Relaxed structures: Cd3Zn2SeTe4

One point defect at a time was put into Cd3Zn2SeTe4: Zn vacancy (site 1 of 2); Te vacancy (site 3 of 4). The perfect cell has 40 atoms. Its lattice was held, and the atoms relaxed.

A neutral Zn vacancy (site 1 of 2) in Cd3Zn2SeTe4 (R3m), 40-atom cell, relaxed in r2SCAN:
{"group": "R3m", "cell": {"a": 8.892, "c": 54.727}, "sites": [["Cd", "3a", 0, 0, 0.1989], ["Cd", "3a", 0, 0, 0.802], ["Cd", "3a", 0, 0, 0.9987], ["Cd", "9b", 0.0009, 0.5004, 0.8013], ["Cd", "9b", 0.0025, 0.5013, 0.9976], ["Cd", "9b", 0.0198, 0.5099, 0.1983], ["Se", "3a", 0, 0, 0.1501], ["Se", "9b", 0.0014, 0.5007, 0.1499], ["Te", "3a", 0, 0, 0.3528], ["Te", "3a", 0, 0, 0.5571], ["Te", "3a", 0, 0, 0.7497], ["Te", "3a", 0, 0, 0.9472], ["Te", "9b", 0.0006, 0.5003, 0.7493], ["Te", "9b", 0.0018, 0.5009, 0.3524], ["Te", "9b", 0.0045, 0.5022, 0.5511], ["Te", "9b", 0.1681, 0.3363, 0.2803], ["Zn", "3a", 0, 0, 0.4012], ["Zn", "9b", 0.001, 0.5005, 0.4008], ["Zn", "9b", 0.1706, 0.3412, 0.9332]]}

A neutral Zn vacancy (site 1 of 2) in Cd3Zn2SeTe4 (R3m), 40-atom cell, relaxed in PBEsol:
{"group": "R3m", "cell": {"a": 8.815, "c": 54.193}, "sites": [["Cd", "3a", 0, 0, 0.3011], ["Cd", "3a", 0, 0, 0.5014], ["Cd", "3a", 0, 0, 0.6976], ["Cd", "9b", 0.167, 0.334, 0.032], ["Cd", "9b", 0.1675, 0.335, 0.8362], ["Cd", "9b", 0.1779, 0.3558, 0.6346], ["Se", "3a", 0, 0, 0.35], ["Se", "9b", 0.1677, 0.3354, 0.6832], ["Te", "3a", 0, 0, 0.1478], ["Te", "3a", 0, 0, 0.5529], ["Te", "3a", 0, 0, 0.7501], ["Te", "3a", 0, 0, 0.9413], ["Te", "9b", 0.0091, 0.5046, 0.5536], ["Te", "9b", 0.1668, 0.3336, 0.0842], ["Te", "9b", 0.1678, 0.3356, 0.4811], ["Te", "9b", 0.1691, 0.3382, 0.2821], ["Zn", "3a", 0, 0, 0.0992], ["Zn", "9b", 0.0092, 0.5046, 0.8999], ["Zn", "9b", 0.1673, 0.3346, 0.4326]]}

A neutral Te vacancy (site 3 of 4) in Cd3Zn2SeTe4 (R3m), 40-atom cell, relaxed in r2SCAN:
39
Lattice="-4.4462 -7.701 0 -4.4462 7.701 0 0 -5.134 -18.2425" pbc="T T T"
Cd -0.256 -5.276 -18.172
Te -4.521 -10.316 -17.218
Te -6.753 -6.449 -17.217
Te -4.542 -2.616 -17.204
Te -2.401 -6.514 -16.797
Zn -4.552 -10.878 -14.706
Zn -7.258 -6.192 -14.706
Zn -4.436 -2.555 -14.587
Zn -2.698 -6.686 -13.855
Te -6.692 -3.856 -13.651
Te -2.328 -3.899 -13.623
Te -4.547 -0.056 -13.622
Cd -3.981 -7.426 -11.647
Cd -2.153 -3.651 -10.759
Cd -4.244 -0.029 -10.759
Cd -6.594 -3.8 -10.704
Se -1.857 -1.065 -10.207
Se -4.33 -5.078 -10.091
Se -6.567 -1.201 -10.09
Se -4.4 2.601 -10.033
Cd -2.077 -1.192 -7.562
Cd -4.392 -5.097 -7.444
Cd -6.616 -1.245 -7.443
Cd -4.436 2.58 -7.381
Te -4.328 -2.492 -6.406
Te -6.658 1.297 -6.258
Te -2.174 1.322 -6.326
Te -4.395 5.168 -6.325
Zn -4.418 -2.545 -3.754
Zn -2.221 1.283 -3.685
Zn -4.451 5.145 -3.685
Zn -6.69 1.278 -3.606
Te -6.653 -3.835 -2.884
Te -4.488 -7.719 -2.771
Te -2.232 -3.833 -2.825
Te -4.441 -0.007 -2.825
Cd -2.332 3.794 -0.061
Cd -2.287 -3.765 0.002
Cd -4.41 -0.088 0.001

A neutral Te vacancy (site 3 of 4) in Cd3Zn2SeTe4 (R3m), 40-atom cell, relaxed in PBEsol:
39
Lattice="-4.4075 -7.634 0 -4.4075 7.634 0 0 -5.0893 -18.0643" pbc="T T T"
Cd -2.263 -8.809 -18.061
Cd -4.358 -5.179 -18.061
Cd -0.251 -5.227 -17.981
Te -4.477 -10.218 -17.061
Te -6.687 -6.391 -17.062
Te -4.505 -2.594 -17.043
Te -2.376 -6.455 -16.609
Zn -4.514 -10.785 -14.562
Zn -7.196 -6.143 -14.563
Zn -4.405 -2.537 -14.442
Zn -2.701 -6.642 -13.715
Te -2.321 -3.89 -13.494
Te -6.629 -3.822 -13.51
Te -4.535 -0.056 -13.494
Cd -3.971 -7.377 -11.509
Cd -2.13 -3.621 -10.667
Cd -4.207 -0.025 -10.667
Cd -6.532 -3.765 -10.603
Se -1.832 -1.051 -10.123
Se -4.288 -5.036 -9.996
Se -6.512 -1.186 -9.996
Se -4.359 2.579 -9.94
Cd -2.047 -1.176 -7.496
Cd -4.35 -5.047 -7.369
Cd -6.552 -1.234 -7.369
Cd -4.399 2.556 -7.309
Te -4.278 -2.463 -6.351
Te -2.151 1.313 -6.268
Te -4.351 5.123 -6.268
Te -6.601 1.285 -6.193
Zn -4.379 -2.521 -3.717
Zn -6.634 1.266 -3.557
Zn -2.201 1.272 -3.645
Zn -4.413 5.102 -3.645
Te -6.594 -3.8 -2.86
Te -2.213 -3.797 -2.796
Te -4.401 -0.007 -2.796
Te -4.452 -7.653 -2.734
Cd -2.313 3.761 -0.062
